Be2TeS (P-4m2)

Be2TeS was derived from CdTe (F-43m) by replacing 50% of the Te by S in an ordered pattern, then replacing Cd by Be.

VASP relaxed the cell in PBE, with PBE PAW potentials (Be, S, Te), a 450 eV cutoff, Gaussian smearing of 0.02 eV. That geometry also served for G0W0@PBE (VASP) and TASK (GPAW). A copy was also relaxed with the machine-learned potential PET-OMAD-S+D3(BJ).

The G0W0@PBE gap is rough, as its k-mesh is coarse. Spin-orbit coupling is left out of the properties listed below, though the crystal holds Te. The formation energy's elemental references include the S8 molecule.

Property | Method and value
Band gap (eV) | PBE gives 1.65, G0W0@PBE gives 2.69, TASK gives 2.69
Formation energy (eV/atom) | PBE gives −0.605, PET-OMAD-S+D3(BJ) gives −0.643
Volume per atom (Å³) | PBE gives 18.40, PET-OMAD-S+D3(BJ) gives 17.37
Mean static permittivity | PBE gives 8.5
Bulk modulus (GPa) | PBE gives 70, PET-OMAD-S+D3(BJ) gives 81
Harmonic-mean electron mass (m_e) | PBE gives 0.352, TASK gives 0.296
Harmonic-mean hole mass (m_e) | PBE gives 0.33, TASK gives 0.34
Mean electronic permittivity | PBE gives 6.52
Shear modulus (GPa) | PBE gives 50, PET-OMAD-S+D3(BJ) gives 53

In PBE the gap is direct; the valence edge is mainly Te p; the conduction edge is mainly Be p and S s.

At 0 K, PBE finds no imaginary vibration at the zone centre.

Tetragonal, P-4m2 (No. 115), with a = 3.739 Å, c = 5.265 Å
Be 2g (0, 1/2, 0.215)
Te 1c (1/2, 1/2, 1/2)
S 1a (0, 0, 0)

Be has 2 S at 2.19 and 2 Te at 2.40 Å.

Computing times, on virtual CPUs of a shared server
Method | k-points | One run
PBE (VASP) | 8×8×6 | not given
TASK (GPAW) | 8×8×6 | 56 s on 2 CPUs
HSE06 (VASP) | 5×5×3 | not given
G0W0@PBE (VASP) | 4×4×3 | not given
PET-OMAD-S+D3(BJ) | n/a | under 1 s on 1 CPU
One run is the wall time to compute the 4-atom cell from scratch, at fixed geometry with those k-points, plus any analysis of its bands, orbitals and charges, which differs between methods.